Relaxed structures: TaWMoN3

Biaxial strain was applied to TaWMoN3 in the (0001) plane. Positive strain is tensile. The atoms and the rest of the lattice relaxed, so that the only stress is the imposed one.

TaWMoN3 (R3), +1.5% biaxial strain in the (0001) plane, relaxed in r2SCAN (VASP):
{"group": "R3", "cell": {"a": 5.092, "c": 8.511}, "sites": [["Mo", "3a", 0, 0, 0.4999], ["N", "9b", 0.0051, 0.3376, 0.6668], ["Ta", "3a", 0, 0, 0.8324], ["W", "3a", 0, 0, 0.1674]]}

TaWMoN3 (R3), +1.5% biaxial strain in the (0001) plane, relaxed in PBEsol (VASP):
{"group": "R3", "cell": {"a": 5.061, "c": 8.469}, "sites": [["Mo", "3a", 0, 0, 0.5001], ["N", "9b", 0.0001, 0.3296, 0.0001], ["Ta", "3a", 0, 0, 0.8323], ["W", "3a", 0, 0, 0.1672]]}

TaWMoN3 (R3), +3% biaxial strain in the (0001) plane, relaxed in r2SCAN (VASP):
{"group": "R3", "cell": {"a": 5.167, "c": 8.439}, "sites": [["Mo", "3a", 0, 0, 0.4993], ["N", "9b", 0.0065, 0.338, 0.6668], ["Ta", "3a", 0, 0, 0.8322], ["W", "3a", 0, 0, 0.1679]]}

TaWMoN3 (R3), +3% biaxial strain in the (0001) plane, relaxed in PBEsol (VASP):
{"group": "R3", "cell": {"a": 5.136, "c": 8.397}, "sites": [["Mo", "3a", 0, 0, 0.4997], ["N", "9b", 0.005, 0.3377, 0.6668], ["Ta", "3a", 0, 0, 0.8322], ["W", "3a", 0, 0, 0.1676]]}

TaWMoN3 (R3), +4.5% biaxial strain in the (0001) plane, relaxed in r2SCAN (VASP):
{"group": "R3", "cell": {"a": 5.242, "c": 8.371}, "sites": [["Mo", "3a", 0, 0, 0.4987], ["N", "9b", 0.0077, 0.3384, 0.6669], ["Ta", "3a", 0, 0, 0.8322], ["W", "3a", 0, 0, 0.1683]]}

TaWMoN3 (R3), +4.5% biaxial strain in the (0001) plane, relaxed in PBEsol (VASP):
{"group": "R3", "cell": {"a": 5.211, "c": 8.329}, "sites": [["Mo", "3a", 0, 0, 0.4992], ["N", "9b", 0.0061, 0.3381, 0.6669], ["Ta", "3a", 0, 0, 0.8321], ["W", "3a", 0, 0, 0.168]]}

TaWMoN3 (R3), +4.5% biaxial strain in the (0001) plane, other dimensions held, relaxed in r2SCAN (VASP):
{"group": "R3", "cell": {"a": 5.242, "c": 8.587}, "sites": [["Mo", "3a", 0, 0, 0.4992], ["N", "9b", 0.0075, 0.3385, 0.6669], ["Ta", "3a", 0, 0, 0.8324], ["W", "3a", 0, 0, 0.1676]]}

TaWMoN3 (R3), +4.5% biaxial strain in the (0001) plane, other dimensions held, relaxed in PBEsol (VASP):
{"group": "R3", "cell": {"a": 5.211, "c": 8.545}, "sites": [["Mo", "3a", 0, 0, 0.4995], ["N", "9b", 0.0058, 0.3382, 0.6669], ["Ta", "3a", 0, 0, 0.8323], ["W", "3a", 0, 0, 0.1674]]}
